Relaxed structures: GaAs

Biaxial strain was applied to GaAs in the (111) plane. Positive strain is tensile. The atoms and the rest of the lattice relaxed, so that the only stress is the imposed one.

GaAs (F-43m), -1.5% biaxial strain in the (111) plane, relaxed in PBEsol (Quantum ESPRESSO):
{"group": "R3m", "cell": {"a": 3.944, "c": 9.875}, "sites": [["As", "3a", 0, 0, 0.249], ["Ga", "3a", 0, 0, 0.001]]}

GaAs (F-43m), -1.5% biaxial strain in the (111) plane, relaxed in PBE (GPAW):
{"group": "R3m", "cell": {"a": 4.017, "c": 10.06}, "sites": [["As", "3a", 0, 0, 0.751], ["Ga", "3a", 0, 0, 0.999]]}

GaAs (F-43m), -1.5% biaxial strain in the (111) plane, relaxed in r2SCAN+rVV10 (VASP):
{"group": "R3m", "cell": {"a": 3.935, "c": 9.855}, "sites": [["As", "3a", 0, 0, 0.2489], ["Ga", "3a", 0, 0, 0.0011]]}

GaAs (F-43m), -3% biaxial strain in the (111) plane, relaxed in PBEsol (Quantum ESPRESSO) (doubtful):
{"group": "R3m", "cell": {"a": 3.884, "c": 9.952}, "sites": [["As", "3a", 0, 0, 0.2478], ["Ga", "3a", 0, 0, 0.0022]]}

GaAs (F-43m), -3% biaxial strain in the (111) plane, relaxed in PBE (GPAW):
{"group": "R3m", "cell": {"a": 3.956, "c": 10.133}, "sites": [["As", "3a", 0, 0, 0.7521], ["Ga", "3a", 0, 0, 0.9979]]}

GaAs (F-43m), -3% biaxial strain in the (111) plane, relaxed in r2SCAN+rVV10 (VASP):
{"group": "R3m", "cell": {"a": 3.875, "c": 9.925}, "sites": [["As", "3a", 0, 0, 0.2479], ["Ga", "3a", 0, 0, 0.0021]]}

GaAs (F-43m), -4.5% biaxial strain in the (111) plane, relaxed in PBEsol (Quantum ESPRESSO) (doubtful):
{"group": "R3m", "cell": {"a": 3.824, "c": 10.03}, "sites": [["As", "3a", 0, 0, 0.2466], ["Ga", "3a", 0, 0, 0.0034]]}

GaAs (F-43m), -4.5% biaxial strain in the (111) plane, relaxed in PBE (GPAW):
{"group": "R3m", "cell": {"a": 3.895, "c": 10.211}, "sites": [["As", "3a", 0, 0, 0.2468], ["Ga", "3a", 0, 0, 0.0032]]}

GaAs (F-43m), -4.5% biaxial strain in the (111) plane, relaxed in r2SCAN+rVV10 (VASP):
{"group": "R3m", "cell": {"a": 3.815, "c": 9.999}, "sites": [["As", "3a", 0, 0, 0.2466], ["Ga", "3a", 0, 0, 0.0034]]}

GaAs (F-43m), -4.5% biaxial strain in the (111) plane, other dimensions held, relaxed in PBEsol (Quantum ESPRESSO):
{"group": "R3m", "cell": {"a": 3.824, "c": 9.808}, "sites": [["As", "3a", 0, 0, 0.2475], ["Ga", "3a", 0, 0, 0.0025]]}

GaAs (F-43m), -4.5% biaxial strain in the (111) plane, other dimensions held, relaxed in PBE (GPAW):
{"group": "R3m", "cell": {"a": 3.895, "c": 9.989}, "sites": [["As", "3a", 0, 0, 0.2476], ["Ga", "3a", 0, 0, 0.0024]]}

GaAs (F-43m), -4.5% biaxial strain in the (111) plane, other dimensions held, relaxed in r2SCAN+rVV10 (VASP):
{"group": "R3m", "cell": {"a": 3.815, "c": 9.784}, "sites": [["As", "3a", 0, 0, 0.2475], ["Ga", "3a", 0, 0, 0.0025]]}
